Computed properties of Ge2PdNiSi4 (Pm)

This crystal was modelled from Pt2PdNiSi4 (Pm; itself made from PtSi by substitution) by replacing Pt by Ge.

Structure relaxed by PBE in a DFT program.

Computing times, on virtual CPUs of a shared Intel Xeon (Granite Rapids) server
Method | k-points | One run
PBE | 7×11×7 | 2.2 min on 2 CPUs
One run is the wall time to compute the 8-atom cell from scratch, at fixed geometry with those k-points, plus any analysis of its bands, orbitals and charges, which differs between methods.

An atom moved by 1.0 Å as the cell relaxed, so its bonds may not be those that it was built with. The density of states is a broadened average over interpolated bands, and can be 20% or more from the value at the Fermi level itself. The properties listed below are for a state with no moment on Ni.

The crystal is monoclinic (Pm). Its primitive cell in JSON:
{"lattice_angstrom": [[5.4804, 0.0, 0.0229], [0.0, 3.4807, 0.0], [0.0206, 0.0, 7.0667]], "species": ["Si", "Si", "Si", "Si", "Ni", "Pd", "Ge", "Ge"], "fractional": [[0.8709, 0.0, 0.1065], [0.1444, 0.5, 0.9265], [0.1782, 0.0, 0.4603], [0.8343, 0.5, 0.5083], [0.1234, 0.5, 0.2533], [0.8746, 0.0, 0.7497], [0.4101, 0.0, 0.7586], [0.5641, 0.5, 0.2368]]}

Property | PBE
Formation energy (eV/atom) | −0.070
Volume per atom (Å³) | 16.85
Density of states at E_F (states/eV per atom) | 0.29

It has no band gap in PBE. The machine-learned potential SevenNet-0 has no result, as it relaxes the crystal to another structure.